MnBeSe2 (I-42d)

MnBeSe2 was modelled from MgBeSe2 (I-42d) by replacing Mg by Mn.

Structure relaxed by r2SCAN in the program VASP. Also run on that structure: the hybrid HSE06 (VASP). Relaxed separately: PBEsol (GPAW).

Computing times, on virtual CPUs of a shared Intel Xeon server
Method | k-points | One run
r2SCAN (VASP) | 9×9×9 | not given
PBEsol (GPAW) | 9×9×9 | 2.8 min on 8 CPUs
HSE06 (VASP) | 5×5×5 | not given
CAM-B3LYP (VASP) | 3×3×3 | not given
PBEsol+DMFT (w2dynamics) | 6×6×6 | not given
One run is the wall time to compute the 8-atom cell from scratch, at fixed geometry with those k-points, plus any analysis of its bands, orbitals and charges, which differs between methods. Semilocal runs correct the energies, forces and stresses of CAM-B3LYP (VASP) for a coarse k-mesh, and a single run's time leaves them out. DMFT's k-points and times are for primitive cells, which can have fewer atoms, and one run covers its bands and all the iterations of its loop.

The formation energy's elemental references include antiferromagnetic fcc Mn. Bulk MnBeSe2 was computed with parallel spins. At its relaxed geometry under PBEsol, one antiparallel start ends about 200 meV per magnetic atom lower, so the moment, gap and stability given are not the ground state's.

Property | r2SCAN | HSE06 | PBEsol
Band gap (eV) | 1.21 | 2.18 | 0.18
Formation energy (eV/atom) | −0.895 | n/a | −0.462
Spin moment per atom (μB) | 1.25 | 1.25 | 1.25
Volume per atom (Å³) | 21.05 | n/a | 20.42

In r2SCAN the valence edge is mainly Se p and Mn d; the conduction edge is mainly Mn d. CAM-B3LYP typically makes a semiconductor's gap 2.5 eV too wide. The hybrid CAM-B3LYP in the program VASP disagrees on the band gap, giving 4.86 eV. Dynamical mean-field theory (PBEsol+DMFT in w2dynamics; U = 6 eV and J = 0.76 eV on Mn d; a static U of 3 eV on Se p) describes the paramagnet at 600 K. Such results depend on U and J, and a gap is typically 0.6 eV off. The paramagnet is an insulator, whose states are 29% Mn d just below the gap and 60% just above. It has a gap of about 3.2 eV and unscreened d moments of up to 4.8 μB.

At 0 K, the machine-learned potential PET-OMat-S finds no imaginary vibration in a supercell of 64 atoms.

The crystal is tetragonal (I-42d). Its primitive cell in extended XYZ format, in Å:
8
Lattice="-2.8064 2.8064 5.3462 2.8064 -2.8064 5.3462 2.8064 2.8064 -5.3462" pbc="T T T"
Be 2.806 0 2.673
Be 0 0 5.346
Mn 0 2.806 2.673
Mn 0 0 0
Se 1.403 1.157 4.01
Se 3.964 1.403 1.337
Se 1.403 1.649 -1.337
Se -1.157 1.403 6.683

Mn has 4 Se at 2.54 Å; Be has 4 Se at 2.26 Å.